Relaxed structures: InScN2

In InScN2, one Sc atom in 8 was replaced by Ca, Ti or Pb. All runs used one cell of 32 atoms, in which the atoms and the lattice relaxed.

Ca substituting for Sc in InScN2 (P4/mmm), 1 in 8, relaxed in PBEsol (VASP):
{"group": "I4/mmm", "cell": {"a": 9.171, "c": 9.202}, "sites": [["Ca", "2a", 0, 0, 0], ["In", "16n", 0, 0.2497, 0.249], ["N", "4d", 0, 0.5, 0.25], ["N", "4e", 0, 0, 0.2614], ["N", "8f", 0.25, 0.25, 0.25], ["N", "8i", 0, 0.2618, 0], ["N", "8j", 0, 0.2492, 0.5], ["Sc", "2b", 0, 0, 0.5], ["Sc", "4c", 0, 0.5, 0], ["Sc", "8h", 0.2485, 0.2485, 0.5]]}

Ti substituting for Sc in InScN2 (P4/mmm), 1 in 8, relaxed in PBEsol (VASP):
{"group": "I4/mmm", "cell": {"a": 9.075, "c": 9.186}, "sites": [["In", "16n", 0, 0.2501, 0.251], ["N", "4d", 0, 0.5, 0.25], ["N", "4e", 0, 0, 0.2372], ["N", "8f", 0.25, 0.25, 0.25], ["N", "8i", 0, 0.2428, 0], ["N", "8j", 0, 0.2491, 0.5], ["Sc", "2b", 0, 0, 0.5], ["Sc", "4c", 0, 0.5, 0], ["Sc", "8h", 0.2476, 0.2476, 0], ["Ti", "2a", 0, 0, 0]]}

Pb substituting for Sc in InScN2 (P4/mmm), 1 in 8, relaxed in PBEsol (VASP):
{"group": "I4/mmm", "cell": {"a": 9.194, "c": 9.266}, "sites": [["In", "16n", 0, 0.2523, 0.2519], ["N", "4d", 0, 0.5, 0.25], ["N", "4e", 0, 0, 0.2612], ["N", "8f", 0.25, 0.25, 0.25], ["N", "8i", 0, 0.2654, 0], ["N", "8j", 0, 0.2478, 0.5], ["Pb", "2a", 0, 0, 0], ["Sc", "2b", 0, 0, 0.5], ["Sc", "4c", 0, 0.5, 0], ["Sc", "8h", 0.247, 0.247, 0.5]]}
